Relaxed structures: GaB2As3

In GaB2As3, a fraction x of the Ga atoms was replaced by In. Every composition used one cell of 12 atoms with 2 of these sites, and the atoms and the lattice relaxed.

GaB2As3 (Cm), relaxed in r2SCAN (VASP):
{"group": "Cm", "cell": {"a": 6.245, "b": 10.749, "c": 3.561, "beta": 124.75}, "sites": [["As", "2a", 0.3032, 0, 0.8034], ["As", "4b", 0.2263, 0.316, 0.7261], ["B", "4b", 0.4979, 0.171, 0.9977], ["Ga", "2a", 0.4985, 0.5, 0.9989]]}

GaB2As3 (started in Cm), relaxed in PBEsol (VASP) (doubtful: it relaxed to a cell whose proportions differ from the given one's by over 8%):
{"group": "Imm2", "cell": {"a": 3.549, "b": 10.722, "c": 5.121}, "sites": [["As", "2a", 0, 0, 0.1951], ["As", "4d", 0, 0.3154, 0.2746], ["B", "4d", 0, 0.1711, 0.0016], ["Ga", "2b", 0, 0.5, 0.0023]]}

InB2As3 (Imm2), relaxed in r2SCAN (VASP):
{"group": "Imm2", "cell": {"a": 3.617, "b": 11.006, "c": 5.333}, "sites": [["As", "2b", 0, 0.5, 0.1678], ["As", "4d", 0, 0.1932, 0.2853], ["B", "4d", 0, 0.3267, 0.0032], ["In", "2a", 0, 0, 0.0055]]}
